Relaxed structures: KCl

In KCl, one Cl atom in 16 was replaced by O or Se. All runs used one cell of 32 atoms, in which the atoms and the lattice relaxed.

O substituting for Cl in KCl (Fm-3m), 1 in 16, spin-polarized, relaxed in PBEsol (Quantum ESPRESSO):
{"group": "Im-3m", "cell": {"a": 12.369}, "sites": [["Cl", "6b", 0, 0, 0.5], ["Cl", "24h", 0, 0.2486, 0.2486], ["K", "8c", 0.25, 0.25, 0.25], ["K", "12d", 0, 0.25, 0.5], ["K", "12e", 0, 0, 0.2378], ["O", "2a", 0, 0, 0]]}

Se substituting for Cl in KCl (Fm-3m), 1 in 16, spin-polarized, relaxed in PBEsol (Quantum ESPRESSO):
{"group": "Im-3m", "cell": {"a": 12.506}, "sites": [["Cl", "6b", 0, 0, 0.5], ["Cl", "24h", 0, 0.2509, 0.2509], ["K", "8c", 0.25, 0.25, 0.25], ["K", "12d", 0, 0.25, 0.5], ["K", "12e", 0, 0, 0.257], ["Se", "2a", 0, 0, 0]]}

Se substituting for Cl in KCl (Fm-3m), 1 in 16, spin-polarized, relaxed in r2SCAN (VASP):
{"group": "Im-3m", "cell": {"a": 12.638}, "sites": [["Cl", "6b", 0, 0, 0.5], ["Cl", "24h", 0, 0.2508, 0.2508], ["K", "8c", 0.25, 0.25, 0.25], ["K", "12d", 0, 0.25, 0.5], ["K", "12e", 0, 0, 0.2572], ["Se", "2a", 0, 0, 0]]}
